Orthorhombic Zn3Te2O from first principles

Zn3Te2O was derived from ZnO (P63mc) by replacing 66.7% of the O by Te in an ordered pattern.

How was it computed?
Our DFT code relaxed the cell in r2SCAN, with our DFT code's soft PAW datasets, plane waves to 500 eV, Gaussian smearing of 0.02 eV. That geometry also served for the hybrid HSE06 (our DFT code).

Computing times, on virtual CPUs of a shared AMD EPYC server
Method | k-points | One run
r2SCAN (our DFT code) | 5×5×5 | 2.5 min on 1 CPU
r2SCAN+rVV10 (our DFT code) | 5×5×5 | 56 s on 1 CPU
r2SCAN-L (VASP) | 5×5×5 | not given
HISS (our DFT code) | 3×3×3 | 64 s on 2 CPUs
HSE06 (our DFT code) | 3×3×3 | 61 s on 2 CPUs
One run is the wall time to compute the 12-atom cell from scratch, at fixed geometry with those k-points, plus any analysis of its bands, orbitals and charges, which differs between methods.

Spin-orbit coupling is left out of the properties listed below, though the crystal holds Te. For the thermal conductivity, force constants were fitted to randomly displaced supercells, with k-meshes of their own, for the phonons' Boltzmann equation with three-phonon, four-phonon and isotope scattering. The crystal is perfect, ordered and at its 0 K volume, and conduction and scattering by electrons are left out. With r2SCAN or PBEsol, half of about 90 measured crystals came within a fifth and nine in ten within a factor of 2, not counting the softest and most anharmonic, for which no value is given. A random alloy can conduct several times less than an ordered one, and tens of times less if its masses differ widely. A learned potential lacks long-range dipole forces, and is typically 10 to 25% from DFT.

What does the calculation predict?
Band gap (eV): r2SCAN gives 1.02, HSE06 gives 1.46
Formation energy (eV/atom): r2SCAN gives −0.794
Volume per atom (Å³): r2SCAN gives 21.43
Mean lattice thermal conductivity at 300 K (W/(m K)): r2SCAN gives 6.00

In r2SCAN the gap is indirect; the valence edge is mainly Te p; the conduction edge is mainly Zn s and Te s. Local-orbital PBEsol in the program CP2K disagrees on the band gap, giving 0.35 eV. LDA in the program GPAW disagrees on the band gap, giving 0.36 eV.

What is known of its stability?
At 0 K, r2SCAN finds no imaginary vibration at the zone centre. Its r2SCAN energy of mixing from ZnO and ZnTe in the P63mc structure is +123 meV/atom.

Where are the atoms?
data_Zn3Te2O
_symmetry_space_group_name_H-M 'Cmc21'
_symmetry_Int_Tables_number 36
_cell_length_a 12.037
_cell_length_b 6.668
_cell_length_c 6.409
_cell_angle_alpha 90
_cell_angle_beta 90
_cell_angle_gamma 90
loop_
_atom_site_label
_atom_site_fract_x
_atom_site_fract_y
_atom_site_fract_z
Te1 0.3419 0.1849 0.1232
O1 0 0.1466 0.1181
Zn1 0.1349 0.2985 0.0335
Zn2 0 0.1039 0.4314